Relaxed structures: Sc3PdAg2

One point defect at a time was put into Sc3PdAg2: Sc vacancy (14-fold site); Pd-on-Sc antisite (14-fold site); Pd vacancy. The perfect cell has 24 atoms. Its lattice was held, and the atoms relaxed.

A neutral Sc vacancy (14-fold site) in Sc3PdAg2 (P4/mmm), 24-atom cell, relaxed in r2SCAN:
{"group": "I4mm", "cell": {"a": 6.727, "c": 20.372}, "sites": [["Ag", "8c", 0.2248, 0.2248, 0.4111], ["Ag", "8c", 0.2286, 0.2286, 0.0905], ["Pd", "8c", 0.2244, 0.2244, 0.7529], ["Sc", "2a", 0, 0, 0.2907], ["Sc", "2a", 0, 0, 0.5104], ["Sc", "2a", 0, 0, 0.6673], ["Sc", "2a", 0, 0, 0.8359], ["Sc", "2a", 0, 0, 0.9936], ["Sc", "4b", 0, 0.5, 0.0014], ["Sc", "4b", 0, 0.5, 0.1748], ["Sc", "4b", 0, 0.5, 0.3298]]}

A neutral Sc vacancy (14-fold site) in Sc3PdAg2 (P4/mmm), 24-atom cell, relaxed in PBEsol:
{"group": "I4mm", "cell": {"a": 6.659, "c": 20.225}, "sites": [["Ag", "8c", 0.2239, 0.2239, 0.4109], ["Ag", "8c", 0.2269, 0.2269, 0.0909], ["Pd", "8c", 0.2238, 0.2238, 0.7527], ["Sc", "2a", 0, 0, 0.2908], ["Sc", "2a", 0, 0, 0.5107], ["Sc", "2a", 0, 0, 0.6664], ["Sc", "2a", 0, 0, 0.8367], ["Sc", "2a", 0, 0, 0.9934], ["Sc", "4b", 0, 0.5, 0.0013], ["Sc", "4b", 0, 0.5, 0.1747], ["Sc", "4b", 0, 0.5, 0.3298]]}

A neutral Pd-on-Sc antisite (14-fold site) in Sc3PdAg2 (P4/mmm), 24-atom cell, relaxed in r2SCAN:
{"group": "I4mm", "cell": {"a": 6.727, "c": 20.372}, "sites": [["Ag", "8c", 0.2301, 0.2301, 0.4121], ["Ag", "8c", 0.2362, 0.2362, 0.0883], ["Pd", "2a", 0, 0, 0.1761], ["Pd", "8c", 0.2301, 0.2301, 0.7514], ["Sc", "2a", 0, 0, 0.3039], ["Sc", "2a", 0, 0, 0.509], ["Sc", "2a", 0, 0, 0.6696], ["Sc", "2a", 0, 0, 0.8337], ["Sc", "2a", 0, 0, 0.994], ["Sc", "4b", 0, 0.5, 0.174], ["Sc", "4b", 0, 0.5, 0.3295], ["Sc", "4b", 0, 0.5, 0.4997]]}

A neutral Pd-on-Sc antisite (14-fold site) in Sc3PdAg2 (P4/mmm), 24-atom cell, relaxed in PBEsol:
{"group": "I4mm", "cell": {"a": 6.659, "c": 20.225}, "sites": [["Ag", "8c", 0.2298, 0.2298, 0.4121], ["Ag", "8c", 0.2351, 0.2351, 0.0883], ["Pd", "2a", 0, 0, 0.1769], ["Pd", "8c", 0.2303, 0.2303, 0.7511], ["Sc", "2a", 0, 0, 0.3054], ["Sc", "2a", 0, 0, 0.5092], ["Sc", "2a", 0, 0, 0.669], ["Sc", "2a", 0, 0, 0.8342], ["Sc", "2a", 0, 0, 0.994], ["Sc", "4b", 0, 0.5, 0.1738], ["Sc", "4b", 0, 0.5, 0.3293], ["Sc", "4b", 0, 0.5, 0.4996]]}

A neutral Pd vacancy in Sc3PdAg2 (P4/mmm), 24-atom cell, relaxed in r2SCAN:
{"group": "I4/mmm", "cell": {"a": 6.727, "c": 20.372}, "sites": [["Ag", "4e", 0, 0, 0.1648], ["Ag", "4e", 0, 0, 0.335], ["Ag", "8g", 0, 0.5, 0.1638], ["Pd", "2a", 0, 0, 0], ["Pd", "4c", 0, 0.5, 0], ["Sc", "8f", 0.25, 0.25, 0.25], ["Sc", "16m", 0.2483, 0.2483, 0.4232]]}

A neutral Pd vacancy in Sc3PdAg2 (P4/mmm), 24-atom cell, relaxed in PBEsol:
{"group": "I4/mmm", "cell": {"a": 6.659, "c": 20.225}, "sites": [["Ag", "4e", 0, 0, 0.1642], ["Ag", "4e", 0, 0, 0.3348], ["Ag", "8g", 0, 0.5, 0.1637], ["Pd", "2a", 0, 0, 0], ["Pd", "4c", 0, 0.5, 0], ["Sc", "8f", 0.25, 0.25, 0.25], ["Sc", "16m", 0.248, 0.248, 0.4231]]}
